Relaxed structures: LaVNiP2

Films of LaVNiP2 with (100) faces were cut to different thicknesses. Each has the bulk's composition, and bare surfaces. The in-plane lattice was held at the bulk's, and all atoms relaxed.

The (100) surface of LaVNiP2 (I-4m2), 3.8 Å film, spin-polarized, relaxed in r2SCAN:
10
Lattice="3.8514 0 0 0 11.7273 0 0 0 14.912" pbc="T T F"
P 1.926 1.576 5.21
V 0 2.89 5.236
Ni 1.926 3.066 6.888
La 0 0.252 7.033
P 0 3.942 7.369
P 1.926 9.806 7.543
La 1.926 6.116 7.879
Ni 0 8.93 8.024
P 0 7.44 9.702
V 1.926 8.754 9.676

The (100) surface of LaVNiP2 (I-4m2), 3.8 Å film, spin-polarized, relaxed in PBEsol:
10
Lattice="3.8239 0 0 0 11.3367 0 0 0 14.912" pbc="T T F"
P 1.912 1.532 5.184
V 0 2.824 5.287
Ni 1.912 2.912 6.939
La 0 0.29 7.061
P 0 3.778 7.442
P 1.912 9.447 7.47
La 1.912 5.958 7.851
Ni 0 8.58 7.973
V 1.912 8.493 9.625
P 0 7.201 9.728

The (100) surface of LaVNiP2 (I-4m2), 5.7 Å film, spin-polarized, relaxed in r2SCAN:
15
Lattice="3.8514 0 0 0 11.7273 0 0 0 16.824" pbc="T T F"
V 0 3.043 6.488
La 1.926 5.93 6.535
P 1.926 9.793 6.497
P 1.926 1.737 6.698
Ni 0 8.747 6.735
Ni 1.926 3.294 8.412
P 0 4.412 8.412
P 0 7.317 8.412
V 1.926 8.575 8.412
La 0 11.72 8.412
P 1.926 1.737 10.126
Ni 0 8.747 10.089
V 0 3.043 10.336
La 1.926 5.93 10.289
P 1.926 9.793 10.327

The (100) surface of LaVNiP2 (I-4m2), 5.7 Å film, spin-polarized, relaxed in PBEsol:
15
Lattice="3.8239 0 0 0 11.3367 0 0 0 16.824" pbc="T T F"
La 1.912 5.784 6.44
P 1.912 9.437 6.496
V 0 2.987 6.559
P 1.912 1.691 6.742
Ni 0 8.374 6.75
Ni 1.912 3.296 8.412
P 0 4.422 8.412
P 0 6.936 8.412
V 1.912 8.22 8.412
La 0 11.274 8.412
P 1.912 1.691 10.082
Ni 0 8.374 10.074
V 0 2.987 10.265
P 1.912 9.437 10.328
La 1.912 5.784 10.384

The (100) surface of LaVNiP2 (I-4m2), 7.6 Å film, spin-polarized, relaxed in r2SCAN:
20
Lattice="3.8514 0 0 0 11.7273 0 0 0 18.7359" pbc="T T F"
V 0 2.845 5.112
P 1.926 1.557 5.204
La 0 0.078 6.98
Ni 1.926 3.002 7.03
P 0 4.231 6.981
P 1.926 9.526 7.333
La 1.926 6.349 7.703
Ni 0 8.737 7.986
P 1.926 1.631 8.874
V 0 3.09 9.052
V 1.926 8.953 9.684
P 0 7.495 9.862
Ni 1.926 2.873 10.75
La 0 0.485 11.033
P 0 3.662 11.403
Ni 0 8.865 11.706
La 1.926 5.941 11.756
P 1.926 10.095 11.755
P 0 7.421 13.532
V 1.926 8.709 13.624

The (100) surface of LaVNiP2 (I-4m2), 7.6 Å film, spin-polarized, relaxed in PBEsol:
20
Lattice="3.8239 0 0 0 11.3367 0 0 0 18.7359" pbc="T T F"
V 0 2.722 5.039
P 1.912 1.458 5.147
La 0 0.065 6.941
Ni 1.912 2.902 6.931
P 0 4.126 6.865
P 1.912 9.227 7.486
La 1.912 6.085 7.909
Ni 0 8.497 8.143
P 1.912 1.604 8.769
V 0 2.992 8.913
V 1.912 8.66 9.823
P 0 7.273 9.967
Ni 1.912 2.829 10.593
La 0 0.417 10.827
P 0 3.559 11.25
La 1.912 5.733 11.795
Ni 0 8.571 11.805
P 1.912 9.794 11.871
P 0 7.126 13.589
V 1.912 8.39 13.697
